Relaxed structures: Ge

Biaxial strain was applied to pure Ge in the (0001) plane. Positive strain is tensile. The atoms and the rest of the lattice relaxed, so that the only stress is the imposed one.

Ge (P63/mmc), +1% biaxial strain in the (0001) plane, relaxed in BLYP (VASP):
{"group": "P6_3/mmc", "cell": {"a": 4.213, "c": 13.621}, "sites": [["Ge", "4e", 0, 0, 0.0936], ["Ge", "4f", "1/3", "2/3", 0.1553]]}

Ge (P63/mmc), +1% biaxial strain in the (0001) plane, relaxed in LDA (CP2K):
{"group": "P6_3/mmc", "cell": {"a": 3.984, "c": 12.905}, "sites": [["Ge", "4e", 0, 0, 0.0936], ["Ge", "4f", "1/3", "2/3", 0.1554]]}

Ge (P63/mmc), +2% biaxial strain in the (0001) plane, relaxed in BLYP (VASP):
{"group": "P6_3/mmc", "cell": {"a": 4.254, "c": 13.595}, "sites": [["Ge", "4e", 0, 0, 0.0938], ["Ge", "4f", "1/3", "2/3", 0.1549]]}

Ge (P63/mmc), +2% biaxial strain in the (0001) plane, relaxed in LDA (CP2K):
{"group": "P6_3/mmc", "cell": {"a": 4.023, "c": 12.855}, "sites": [["Ge", "4e", 0, 0, 0.094], ["Ge", "4f", "1/3", "2/3", 0.1549]]}

Ge (P63/mmc), +3% biaxial strain in the (0001) plane, relaxed in PBEsol (GPAW):
{"group": "P6_3/mmc", "cell": {"a": 4.136, "c": 13.019}, "sites": [["Ge", "4e", 0, 0, 0.0946], ["Ge", "4f", "1/3", "2/3", 0.1543]]}

Ge (P63/mmc), +3% biaxial strain in the (0001) plane, relaxed in BLYP (VASP):
{"group": "P6_3/mmc", "cell": {"a": 4.296, "c": 13.578}, "sites": [["Ge", "4e", 0, 0, 0.094], ["Ge", "4f", "1/3", "2/3", 0.1547]]}

Ge (P63/mmc), +3% biaxial strain in the (0001) plane, relaxed in LDA (CP2K):
{"group": "P6_3/mmc", "cell": {"a": 4.063, "c": 12.821}, "sites": [["Ge", "4e", 0, 0, 0.0943], ["Ge", "4f", "1/3", "2/3", 0.1545]]}

Ge (P63/mmc), +3% biaxial strain in the (0001) plane, other dimensions held, relaxed in PBEsol (GPAW):
{"group": "P6_3/mmc", "cell": {"a": 4.136, "c": 13.167}, "sites": [["Ge", "4e", 0, 0, 0.0941], ["Ge", "4f", "1/3", "2/3", 0.1548]]}

Ge (P63/mmc), +3% biaxial strain in the (0001) plane, other dimensions held, relaxed in BLYP (VASP):
{"group": "P6_3/mmc", "cell": {"a": 4.296, "c": 13.656}, "sites": [["Ge", "4e", 0, 0, 0.0939], ["Ge", "4f", "1/3", "2/3", 0.1548]]}

Ge (P63/mmc), +3% biaxial strain in the (0001) plane, other dimensions held, relaxed in LDA (CP2K):
{"group": "P6_3/mmc", "cell": {"a": 4.063, "c": 12.948}, "sites": [["Ge", "4e", 0, 0, 0.094], ["Ge", "4f", "1/3", "2/3", 0.1549]]}
